Crystal record: SnC5Si2 (Amm2)

This crystal was modelled from SnGe5Si2 (Amm2; itself made from Ge by substitution) by replacing Ge by C.

r2SCAN: meta-GGA DFT (our DFT code), gave the structure
HSE06: hybrid DFT (our DFT code), relaxed for itself
MACE-MPA-0: machine-learned potential, relaxed for itself

Computing times, on virtual CPUs of a shared Intel Xeon server
Method | k-points | One run
r2SCAN (our DFT code) | 11×7×7 | 2.9 min on 2 CPUs
HSE06 (our DFT code) | 10×7×7 | 2 min on 8 CPUs
MACE-MPA-0 | n/a | under 1 s on 1 CPU
One run is the wall time to compute the 8-atom cell from scratch, at fixed geometry with those k-points, plus any analysis of its bands, orbitals and charges, which differs between methods.

The cell's proportions changed by 33% as it relaxed. A machine-learned potential finds that this structure, once disturbed, distorts and gains at least 335 meV per atom. The formation energy's elemental references include diamond-cubic C. HSE06 tends to make a metal's bands too wide and its moments too large, so a GGA is often nearer to measurement. The density of states is a broadened average over interpolated bands, and can be 20% or more from the value at the Fermi level itself.

data_SnC5Si2
_symmetry_space_group_name_H-M 'Amm2'
_symmetry_Int_Tables_number 38
_cell_length_a 2.839
_cell_length_b 7.708
_cell_length_c 9.436
_cell_angle_alpha 90
_cell_angle_beta 90
_cell_angle_gamma 90
loop_
_atom_site_label
_atom_site_fract_x
_atom_site_fract_y
_atom_site_fract_z
Si1 0 0.2932 0.3631
C1 0 0 0.0206
C2 0.5 0 0.0715
C3 0.5 0.3371 0.2544
C4 0.5 0 0.6823
Sn1 0 0 0.4905

At 0 K, r2SCAN finds no imaginary vibration at the zone centre. In r2SCAN it is unstable against its elements.

Property | r2SCAN | HSE06 | MACE-MPA-0
Formation energy (eV/atom) | 1.016 | 1.133 | 0.753
Volume per atom (Å³) | 12.91 | 13.00 | 13.47
Bulk modulus (GPa) | n/a | n/a | 81
Density of states at E_F (states/eV per atom) | 0.19 | 0.15 | n/a

It has no band gap in r2SCAN, and the states at the Fermi level are mainly C p. It has none in HSE06 either. VdW-DF2 in the program VASP has no result, as its relaxation didn't settle in 14 steps. The tight-binding model GFN1-xTB has no result, as it relaxes the crystal to another structure.